Trigonal InAl3P3Sb from first principles

This crystal was built from GaAl3P3Sb (P3m1; itself made from AlP by substitution) by replacing Ga by In.

How was it computed?
We optimised the atoms and lattice with plane-wave r2SCAN in our DFT code, keeping the symmetry. For comparison we relaxed it with the hybrid HSE06 (our DFT code) and PBEsol (our DFT code).

Computing times, on virtual CPUs of a shared AMD EPYC server
Method | k-points | One run
r2SCAN (our DFT code) | 11×11×3 | 74 s on 1 CPU
r2SCAN (VASP) | 11×11×3 | not given
PBEsol (our DFT code) | 11×11×3 | 43 s on 1 CPU
MS2 (VASP) | 11×11×3 | not given
TASK (VASP) | 11×11×3 | not given
PBE0 (our DFT code) | 6×6×2 | 57 s on 2 CPUs
HSE06 (our DFT code) | 10×10×3 | 53 s on 6 CPUs
One run is the wall time to compute the 8-atom cell from scratch, at fixed geometry with those k-points, plus any analysis of its bands, orbitals and charges, which differs between methods. Semilocal runs correct the energies, forces and stresses of PBE0 (our DFT code) for a coarse k-mesh, and a single run's time leaves them out.

Spin-orbit coupling is left out of the properties listed below, though the crystal holds Sb. The formation energy's elemental references include orthorhombic P.

Where are the atoms?
The crystal is trigonal, P3m1 (No. 156), with a = 4.057 Å, c = 13.403 Å. Its sites are Al 1a (0, 0, 0.0112), 1a (0, 0, 0.5018), 1b (1/3, 2/3, 0.7328); P 1a (0, 0, 0.1875), 1b (1/3, 2/3, 0.4485), 1a (0, 0, 0.6800); In 1b (1/3, 2/3, 0.2569); Sb 1b (1/3, 2/3, 0.9313).

What does the calculation predict?
Property | r2SCAN | HSE06 | PBEsol
Band gap (eV) | 0.77 | 1.05 | 0.33
Formation energy (eV/atom) | −0.466 | −0.455 | −0.312
Volume per atom (Å³) | 23.88 | 23.81 | 23.65
Bulk modulus (GPa) | n/a | 74 | 71

In r2SCAN the gap is nearly direct; the valence edge is mainly Sb p. PBE0 typically makes a semiconductor's gap 0.5 eV too wide. The hybrid PBE0 in our DFT code disagrees on the band gap, giving 1.70 eV. The tight-binding model GFN1-xTB has no result, as it failed a test of convergence.

What is known of its stability?
At 0 K, r2SCAN finds no imaginary vibration at the zone centre.